Crystal record: Mg4Zn3CdS8 (P1)

Mg4Zn3CdS8 was built from MgHgS2 (Pmc21) by replacing Hg by Cd, then rearranging the Mg and Cd atoms into a pattern of space group Cm, then replacing 75% of the Cd by Zn in an ordered pattern.

Method
VASP relaxed the cell in HSE06, with PBE PAW potentials (Mg, S, Zn, Cd), a 450 eV cutoff, Gaussian smearing of 0.02 eV, 25% exact exchange screened at 0.2 1/Å, and energies, forces and stresses corrected to twice the k-points along each axis by r2SCAN's change. A copy was also relaxed with r2SCAN (VASP).

Computing times, on virtual CPUs of a shared Intel Xeon server
Method | k-points | One run
HSE06 (VASP) | 2×2×2 | 6.8 min on 8 CPUs
r2SCAN (VASP) | 4×4×4 | 4 min on 16 CPUs
One run is the wall time to compute the 16-atom cell from scratch, at fixed geometry with those k-points, plus any analysis of its bands, orbitals and charges, which differs between methods. Semilocal runs correct the energies, forces and stresses of HSE06 (VASP) for a coarse k-mesh, and a single run's time leaves them out.

The formation energy's elemental references include the S8 molecule. The HSE06 k-mesh is coarse, which can put its gap about 0.05 eV off.

Structure
The crystal is triclinic (P1). Its primitive cell in fractional coordinates:
a, b, c = 7.569, 7.56, 7.923 Å; α, β, γ = 74.86°, 105.22°, 63.34°
Mg 0.9102 0.0814 0.8307
Mg 0.4219 0.5884 0.8317
Mg 0.3279 0.1674 0.6638
Mg 0.4211 0.5859 0.3343
Cd 0.3309 0.1684 0.1653
Zn 0.8356 0.6626 0.1687
Zn 0.8364 0.6665 0.6665
Zn 0.9149 0.0804 0.3341
S 0.7265 0.8829 0.8363
S 0.2201 0.4101 0.8195
S 0.1309 0.976 0.168
S 0.6573 0.4706 0.1718
S 0.1357 0.9815 0.6584
S 0.6537 0.4813 0.6669
S 0.219 0.4098 0.3342
S 0.7435 0.8824 0.3396

Stability
At 0 K, the machine-learned potential PET-OMat-S finds no imaginary vibration at the zone centre.

Properties
Property | HSE06 | r2SCAN
Band gap (eV) | 3.58 | 3.01
Formation energy (eV/atom) | −1.212 | −1.283
Volume per atom (Å³) | 21.95 | 21.76

In HSE06 the gap is direct in this ordered cell; the valence edge is mainly S p; the conduction edge is mainly S s and Zn s.